Relaxed structures: CaLa27Zr4

A second Ca atom was put on La sites at different distances from the first, in Ca-doped La7Zr. All runs used one cell of 32 atoms, in which the atoms and the lattice relaxed.

CaLa27Zr4 (Pm-3m), relaxed in r2SCAN:
{"group": "Pm-3m", "cell": {"a": 10.334}, "sites": [["Ca", "1a", 0, 0, 0], ["La", "3c", 0, 0.5, 0.5], ["La", "12i", 0, 0.2548, 0.2548], ["La", "12j", 0.2482, 0.2482, 0.5], ["Zr", "1b", 0.5, 0.5, 0.5], ["Zr", "3d", 0, 0, 0.5]]}

CaLa27Zr4 (Pm-3m), relaxed in PBEsol:
{"group": "Pm-3m", "cell": {"a": 10.057}, "sites": [["Ca", "1a", 0, 0, 0], ["La", "3c", 0, 0.5, 0.5], ["La", "12i", 0, 0.2545, 0.2545], ["La", "12j", 0.2484, 0.2484, 0.5], ["Zr", "1b", 0.5, 0.5, 0.5], ["Zr", "3d", 0, 0, 0.5]]}

CaLa13Zr2 (Amm2), close pair, relaxed in r2SCAN:
{"group": "Amm2", "cell": {"a": 10.334, "b": 14.687, "c": 14.621}, "sites": [["Ca", "2a", 0, 0, 0.7505], ["Ca", "2a", 0, 0, 0.9973], ["La", "2a", 0, 0, 0.2563], ["La", "2a", 0, 0, 0.4877], ["La", "2b", 0.5, 0, 0.2488], ["La", "2b", 0.5, 0, 0.7507], ["La", "4d", 0, 0.245, 0.499], ["La", "4e", 0.5, 0.2487, 0.7441], ["La", "4e", 0.5, 0.2497, 0.0019], ["La", "8f", 0.2486, 0.1265, 0.6238], ["La", "8f", 0.2496, 0.1263, 0.1267], ["La", "8f", 0.2519, 0.1265, 0.3743], ["La", "8f", 0.261, 0.1315, 0.8747], ["Zr", "2b", 0.5, 0, 0.0044], ["Zr", "2b", 0.5, 0, 0.5047], ["Zr", "4d", 0, 0.2417, 0.2559]]}

CaLa13Zr2 (Amm2), close pair, relaxed in PBEsol:
{"group": "Amm2", "cell": {"a": 10.058, "b": 14.286, "c": 14.235}, "sites": [["Ca", "2a", 0, 0, 0.0007], ["Ca", "2a", 0, 0, 0.7497], ["La", "2a", 0, 0, 0.255], ["La", "2a", 0, 0, 0.4938], ["La", "2b", 0.5, 0, 0.2492], ["La", "2b", 0.5, 0, 0.7499], ["La", "4d", 0, 0.2458, 0.4997], ["La", "4e", 0.5, 0.2498, 0.2489], ["La", "4e", 0.5, 0.2499, 0.5006], ["La", "8f", 0.25, 0.125, 0.3745], ["La", "8f", 0.2515, 0.1265, 0.6235], ["La", "8f", 0.2529, 0.1261, 0.1266], ["La", "8f", 0.2582, 0.1294, 0.875], ["Zr", "2b", 0.5, 0, 0.0022], ["Zr", "2b", 0.5, 0, 0.4998], ["Zr", "4d", 0, 0.241, 0.2513]]}

CaLa13Zr2 (Amm2), middle pair, relaxed in r2SCAN:
{"group": "Amm2", "cell": {"a": 10.311, "b": 14.631, "c": 14.697}, "sites": [["Ca", "2a", 0, 0, 0.001], ["Ca", "2b", 0.5, 0, 0.2511], ["La", "2a", 0, 0, 0.2561], ["La", "2a", 0, 0, 0.5029], ["La", "2a", 0, 0, 0.7477], ["La", "2b", 0.5, 0, 0.7488], ["La", "4d", 0, 0.2463, 0.4989], ["La", "4e", 0.5, 0.2453, 0.7518], ["La", "4e", 0.5, 0.2493, 0.0022], ["La", "8f", 0.2457, 0.1276, 0.3751], ["La", "8f", 0.2489, 0.1254, 0.6252], ["La", "8f", 0.251, 0.1283, 0.1248], ["La", "8f", 0.2561, 0.1274, 0.8736], ["Zr", "2b", 0.5, 0, 0.5072], ["Zr", "2b", 0.5, 0, 0.991], ["Zr", "4d", 0, 0.2489, 0.2469]]}

CaLa13Zr2 (Amm2), middle pair, relaxed in PBEsol:
{"group": "Amm2", "cell": {"a": 10.041, "b": 14.243, "c": 14.292}, "sites": [["Ca", "2a", 0, 0, 0.0006], ["Ca", "2b", 0.5, 0, 0.251], ["La", "2a", 0, 0, 0.2553], ["La", "2a", 0, 0, 0.5018], ["La", "2a", 0, 0, 0.7469], ["La", "2b", 0.5, 0, 0.7498], ["La", "4d", 0, 0.2468, 0.4995], ["La", "4e", 0.5, 0.2463, 0.7507], ["La", "4e", 0.5, 0.249, 0.0015], ["La", "8f", 0.2461, 0.1276, 0.3751], ["La", "8f", 0.2493, 0.1251, 0.6254], ["La", "8f", 0.2512, 0.1283, 0.1255], ["La", "8f", 0.2545, 0.1273, 0.8733], ["Zr", "2b", 0.5, 0, 0.5084], ["Zr", "2b", 0.5, 0, 0.9909], ["Zr", "4d", 0, 0.2498, 0.2474]]}

CaLa13Zr2 (P4/mmm), far pair, relaxed in r2SCAN:
{"group": "P4/mmm", "cell": {"a": 7.325, "c": 10.345}, "sites": [["Ca", "1a", 0, 0, 0], ["La", "1d", 0.5, 0.5, 0.5], ["La", "2e", 0, 0.5, 0.5], ["La", "2f", 0, 0.5, 0], ["La", "8r", 0.2533, 0.2533, 0.2525], ["Zr", "1b", 0, 0, 0.5], ["Zr", "1c", 0.5, 0.5, 0]]}

CaLa13Zr2 (P4/mmm), far pair, relaxed in PBEsol:
{"group": "P4/mmm", "cell": {"a": 7.132, "c": 10.061}, "sites": [["Ca", "1a", 0, 0, 0], ["La", "1d", 0.5, 0.5, 0.5], ["La", "2e", 0, 0.5, 0.5], ["La", "2f", 0, 0.5, 0], ["La", "8r", 0.253, 0.253, 0.2527], ["Zr", "1b", 0, 0, 0.5], ["Zr", "1c", 0.5, 0.5, 0]]}
